Relaxed structures: HoCo3B2

A uniaxial stress strained HoCo3B2 along [11-20]. Positive strain is tensile. The atoms and the rest of the lattice relaxed, so that the only stress is the imposed one.

HoCo3B2 (P6/mmm), +1.5% uniaxial strain along [11-20], spin-polarized, relaxed in PBEsol (doubtful):
{"group": "Cmmm", "cell": {"a": 5.003, "b": 8.551, "c": 2.94}, "sites": [["B", "4i", 0, 0.3332, 0], ["Co", "2c", 0, 0.5, 0.5], ["Co", "4f", 0.25, 0.25, 0.5], ["Ho", "2a", 0, 0, 0]]}

HoCo3B2 (P6/mmm), +3% uniaxial strain along [11-20], spin-polarized, relaxed in PBEsol:
{"group": "Cmmm", "cell": {"a": 5.077, "b": 8.555, "c": 2.915}, "sites": [["B", "4i", 0, 0.3329, 0], ["Co", "2c", 0, 0.5, 0.5], ["Co", "4f", 0.25, 0.25, 0.5], ["Ho", "2a", 0, 0, 0]]}

HoCo3B2 (P6/mmm), +3% uniaxial strain along [11-20], other dimensions held, spin-polarized, relaxed in PBEsol:
{"group": "Cmmm", "cell": {"a": 5.077, "b": 8.537, "c": 2.97}, "sites": [["B", "4i", 0, 0.3332, 0], ["Co", "2c", 0, 0.5, 0.5], ["Co", "4f", 0.25, 0.25, 0.5], ["Ho", "2a", 0, 0, 0]]}
